Relaxed structures: NaTlO2

In NaTlO2, every Na atom was replaced by K or Rb. Each began in the structure of NaTlO2, and the atoms and the lattice relaxed within its symmetry.

KTlO2 (R-3m), relaxed in PBEsol (VASP):
{"group": "R-3m", "cell": {"a": 3.449, "c": 18.2}, "sites": [["K", "3b", 0, 0, 0.5], ["O", "6c", 0, 0, 0.2675], ["Tl", "3a", 0, 0, 0]]}

KTlO2 (R-3m), relaxed in LDA (Quantum ESPRESSO):
{"group": "R-3m", "cell": {"a": 3.408, "c": 17.804}, "sites": [["K", "3b", 0, 0, 0.5], ["O", "6c", 0, 0, 0.2667], ["Tl", "3a", 0, 0, 0]]}

RbTlO2 (R-3m), relaxed in PBEsol (VASP):
{"group": "R-3m", "cell": {"a": 3.484, "c": 19.013}, "sites": [["O", "6c", 0, 0, 0.2713], ["Rb", "3b", 0, 0, 0.5], ["Tl", "3a", 0, 0, 0]]}

RbTlO2 (R-3m), relaxed in LDA (Quantum ESPRESSO):
{"group": "R-3m", "cell": {"a": 3.439, "c": 18.685}, "sites": [["O", "6c", 0, 0, 0.2708], ["Rb", "3b", 0, 0, 0.5], ["Tl", "3a", 0, 0, 0]]}
